Relaxed structures: V2MoS8

Hydrostatic pressure was applied to V2MoS8. The atoms and the lattice relaxed at each pressure.

V2MoS8 (Cmm2), unstable to distortion according to a learned potential, relaxed in r2SCAN+D3(BJ) (VASP):
{"group": "Cmm2", "cell": {"a": 4.371, "b": 22.292, "c": 5.812}, "sites": [["Mo", "2a", 0, 0, 0.0285], ["S", "2a", 0, 0, 0.3849], ["S", "2b", 0, 0.5, 0.8983], ["S", "4e", 0, 0.0983, 0.8678], ["S", "4e", 0, 0.1821, 0.3735], ["S", "4e", 0, 0.2896, 0.9052], ["V", "4e", 0, 0.1877, 0.0291]]}

V2MoS8 (Cmm2), unstable to distortion according to a learned potential, relaxed in rev-vdW-DF2 (VASP):
{"group": "Cmm2", "cell": {"a": 4.372, "b": 22.348, "c": 5.788}, "sites": [["Mo", "2a", 0, 0, 0.0324], ["S", "2a", 0, 0, 0.3927], ["S", "2b", 0, 0.5, 0.8977], ["S", "4e", 0, 0.0982, 0.8681], ["S", "4e", 0, 0.1834, 0.3753], ["S", "4e", 0, 0.2902, 0.8998], ["V", "4e", 0, 0.188, 0.0269]]}

V2MoS8 (Cmm2), at 0.5 GPa, relaxed in r2SCAN+D3(BJ) (VASP):
{"group": "Cmm2", "cell": {"a": 4.356, "b": 22.229, "c": 5.713}, "sites": [["Mo", "2a", 0, 0, 0.0306], ["S", "2a", 0, 0, 0.3929], ["S", "2b", 0, 0.5, 0.896], ["S", "4e", 0, 0.0982, 0.8652], ["S", "4e", 0, 0.1826, 0.3782], ["S", "4e", 0, 0.2898, 0.9005], ["V", "4e", 0, 0.1879, 0.0279]]}

V2MoS8 (Cmm2), at 0.5 GPa, relaxed in rev-vdW-DF2 (VASP):
{"group": "Cmm2", "cell": {"a": 4.356, "b": 22.283, "c": 5.683}, "sites": [["Mo", "2a", 0, 0, 0.9662], ["S", "2a", 0, 0, 0.5995], ["S", "2b", 0, 0.5, 0.1062], ["S", "4e", 0, 0.0982, 0.135], ["S", "4e", 0, 0.1839, 0.619], ["S", "4e", 0, 0.2904, 0.1049], ["V", "4e", 0, 0.1881, 0.9738]]}

V2MoS8 (Cmm2), at 1 GPa, relaxed in r2SCAN+D3(BJ) (VASP):
{"group": "Cmm2", "cell": {"a": 4.343, "b": 22.173, "c": 5.636}, "sites": [["Mo", "2a", 0, 0, 0.0325], ["S", "2a", 0, 0, 0.3996], ["S", "2b", 0, 0.5, 0.8943], ["S", "4e", 0, 0.0981, 0.8633], ["S", "4e", 0, 0.1831, 0.3818], ["S", "4e", 0, 0.2901, 0.8964], ["V", "4e", 0, 0.188, 0.0268]]}

V2MoS8 (Cmm2), at 1 GPa, relaxed in rev-vdW-DF2 (VASP):
{"group": "Cmm2", "cell": {"a": 4.343, "b": 22.219, "c": 5.602}, "sites": [["Mo", "2a", 0, 0, 0.0353], ["S", "2a", 0, 0, 0.407], ["S", "2b", 0, 0.5, 0.8911], ["S", "4e", 0, 0.0982, 0.8627], ["S", "4e", 0, 0.1843, 0.3854], ["S", "4e", 0, 0.2906, 0.8912], ["V", "4e", 0, 0.1883, 0.0256]]}

V2MoS8 (Cmm2), at 1.5 GPa, relaxed in r2SCAN+D3(BJ) (VASP):
{"group": "Cmm2", "cell": {"a": 4.331, "b": 22.112, "c": 5.577}, "sites": [["Mo", "2a", 0, 0, 0.0338], ["S", "2a", 0, 0, 0.4045], ["S", "2b", 0, 0.5, 0.8923], ["S", "4e", 0, 0.0981, 0.8615], ["S", "4e", 0, 0.1833, 0.385], ["S", "4e", 0, 0.2903, 0.8933], ["V", "4e", 0, 0.1882, 0.0263]]}

V2MoS8 (Cmm2), at 1.5 GPa, relaxed in rev-vdW-DF2 (VASP):
{"group": "Cmm2", "cell": {"a": 4.33, "b": 22.158, "c": 5.538}, "sites": [["Mo", "2a", 0, 0, 0.0367], ["S", "2a", 0, 0, 0.4125], ["S", "2b", 0, 0.5, 0.8891], ["S", "4e", 0, 0.0982, 0.8607], ["S", "4e", 0, 0.1845, 0.3889], ["S", "4e", 0, 0.2908, 0.8877], ["V", "4e", 0, 0.1884, 0.0249]]}
